Zr4CoPd (P4/mcc)

The starting structure is a calculated one from the Alexandria database (agm005880642).

Structure relaxed by r2SCAN in our DFT code. Also run on that structure: the hybrid HSE06 (our DFT code). Relaxed separately: PBEsol (our DFT code) and the machine-learned potential PET-OMat-S.

Computing times, on virtual CPUs of a shared AMD EPYC server
Method | k-points | One run
r2SCAN (our DFT code) | 5×5×6 | 69 s on 1 CPU
r2SCAN (VASP) | 5×5×6 | not given
PBEsol (our DFT code) | 5×5×6 | 34 s on 1 CPU
r2SCAN+rVV10 (our DFT code) | 5×5×6 | 41 s on 1 CPU
HSE06 (our DFT code) | 5×5×6 | 64 s on 8 CPUs
HSE12 (our DFT code) | 5×5×6 | 75 s on 8 CPUs
PET-OMat-S | n/a | under 1 s on 1 CPU
One run is the wall time to compute the 12-atom cell from scratch, at fixed geometry with those k-points, plus any analysis of its bands, orbitals and charges, which differs between methods.

The properties listed below are for a state with no moment on Co. HSE06 tends to make a metal's bands too wide and its moments too large, so a GGA is often nearer to measurement. The density of states is a broadened average over interpolated bands, and can be 20% or more from the value at the Fermi level itself.

The crystal is tetragonal (P4/mcc). Its primitive cell in fractional coordinates:
a, b, c = 6.493, 6.493, 5.469 Å; α, β, γ = 90°, 90°, 90°
Co 0 0 0.25
Co 0 0 0.75
Zr 0.1526 0.3229 0
Zr 0.8474 0.6771 0
Zr 0.6771 0.1526 0
Zr 0.3229 0.8474 0
Zr 0.1526 0.6771 0.5
Zr 0.8474 0.3229 0.5
Zr 0.6771 0.8474 0.5
Zr 0.3229 0.1526 0.5
Pd 0.5 0.5 0.25
Pd 0.5 0.5 0.75

At 0 K, PBEsol finds no imaginary vibration at the zone centre.

Formation energy (eV/atom): r2SCAN gives −0.349, PBEsol gives −0.404, PET-OMat-S gives −0.383
Volume per atom (Å³): r2SCAN gives 19.21, PBEsol gives 18.58, PET-OMat-S gives 19.40
Bulk modulus (GPa): PBEsol gives 132, PET-OMat-S gives 115
Density of states within 0.4 eV of E_F (states/eV per atom): r2SCAN gives 1.06, HSE06 gives 0.81, PBEsol gives 1.13
Shear modulus (GPa): PBEsol gives 24, PET-OMat-S gives 17
Debye temperature from elasticity (K): PBEsol gives 224, PET-OMat-S gives 189

It has no band gap in r2SCAN, and the states at the Fermi level are mainly Zr d. It has none in HSE06 or HSE12 either.